Crystal record: Mg4Zn3O7 (Imm2)

The starting structure is that of MgO (Fm-3m), with 3/7 of the Mg replaced by Zn in one ordered arrangement.

Method
PBE: plane-wave DFT (VASP), gave the structure
MACE-MPA-0+D3(BJ): machine-learned potential, relaxed for itself

Computing times, on virtual CPUs of a shared server
Method | k-points | One run
PBE (VASP) | 9×9×9 | 2.4 min on 12 CPUs
MACE-MPA-0+D3(BJ) | n/a | under 1 s on 1 CPU
One run is the wall time to compute the 14-atom cell from scratch, at fixed geometry with those k-points, plus any analysis of its bands, orbitals and charges, which differs between methods.

In PBE, the valence edge lies off the points of symmetry and was only roughly located, which at times puts the hole mass 10% or more off.

Properties
Property | PBE | MACE-MPA-0+D3(BJ)
Band gap (eV) | 2.09 | n/a
Formation energy (eV/atom) | −2.116 | −2.337
Volume per atom (Å³) | 9.86 | 9.61
Bulk modulus (GPa) | n/a | 170
Harmonic-mean electron mass (m_e) | 0.273 | n/a
Harmonic-mean hole mass (m_e) | 2.16 | n/a

In PBE the gap is indirect; the valence edge is mainly O p; the conduction edge is mainly Zn s and O s.

Experiment
The measured band gap is 5.242 eV at 0 K (Zhou et al., 2008; on samples of about this composition whose sites are disordered), while PBE gives 2.09 eV.

Stability
At 0 K, MACE-MPA-0+D3(BJ) finds no imaginary vibration in a supercell of 56 atoms.

Structure
Orthorhombic, Imm2 (No. 44), with a = 3.035 Å, b = 4.283 Å, c = 21.224 Å
O 2b (1/2, 0, 0.4974), 2b (1/2, 0, 0.0733), 2b (0, 1/2, 0.1431), 2b (1/2, 0, 0.2148), 2b (0, 1/2, 0.2881), 2b (1/2, 0, 0.3568), 2b (0, 1/2, 0.4264)
Mg 2a (0, 0, 0.1435), 2a (0, 0, 0.2858), 2a (0, 0, 0.8572), 2a (0, 0, 0.4277)
Zn 2a (0, 0, 0.9996), 2a (0, 0, 0.5708), 2a (0, 0, 0.7153)

Mg has 6 O at 2.11 to 2.14 Å; Zn has 6 O at 2.14 to 2.18 Å.